Monoclinic CuAgO3 from first principles

This crystal was built from Ag2O3 (Fdd2) by making a 2 + 2 superlattice of Ag and Cu (001) planes.

How was it computed?
The geometry is from r2SCAN (VASP, 520 eV cutoff) under symmetry constraints. Single-point runs followed with G0W0@r2SCAN (VASP).

Computing times, on virtual CPUs of a shared AMD EPYC server
Method | k-points | One run
r2SCAN (VASP) | 6×3×3 | not given
r2SCAN (GPAW) | 6×3×3 | 37 min on 8 CPUs
HLE17 (VASP) | 6×3×3 | not given
HSE06 (VASP) | 3×2×2 | not given
G0W0@r2SCAN (VASP) | 3×2×2 | not given
evGW0@r2SCAN (VASP) | 3×2×2 | not given
One run is the wall time to compute the 20-atom cell from scratch, at fixed geometry with those k-points, plus any analysis of its bands, orbitals and charges, which differs between methods.

The G0W0@r2SCAN k-mesh misses a band edge, which was reached by a step of 0.15 eV along the r2SCAN bands.

What does the calculation predict?
Band gap (eV): r2SCAN gives 0.37, G0W0@r2SCAN gives 1.02
Formation energy (eV/atom): r2SCAN gives −0.316
Volume per atom (Å³): r2SCAN gives 11.20
Harmonic-mean electron mass (m_e): r2SCAN gives 1.058

In r2SCAN the gap is indirect; the valence edge is mainly O p and Ag d; the conduction edge is mainly O p, Cu d and Ag d. The self-consistent evGW0@r2SCAN in the program VASP gives a band gap of 1.14 eV. The hybrid HSE06 in the program VASP disagrees on the band gap, giving 1.40 eV.

What is known of its stability?
At 0 K, the machine-learned potential MACE-MPA-0+D3(BJ) finds no imaginary vibration in a supercell of 40 atoms.

Where are the atoms?
The crystal is monoclinic (P2). Its primitive cell in extended XYZ format, in Å:
20
Lattice="0 0 3.5859 7.9619 -0.0073 0 -1.6246 7.8475 0" pbc="T T T"
O 3.169 3.92 1.49
O 0 0 3.307
O -0.812 3.924 0.445
O 3.981 -0.004 2.573
O -0.175 6.466 1.277
O 4.712 2.372 3.239
O 6.512 1.374 1.277
O 1.625 5.468 3.239
O 4.153 6.78 0.528
O 0.829 2.615 2.179
O 2.185 1.06 0.528
O 5.508 5.225 2.179
Cu 5.297 0.658 0.044
Cu 1.04 7.182 0.044
Cu 5.959 6.509 0.871
Cu 0.379 1.332 0.871
Ag 0.458 4.611 1.765
Ag 5.88 3.23 1.765
Ag 2.754 2.436 2.715
Ag 3.583 5.404 2.715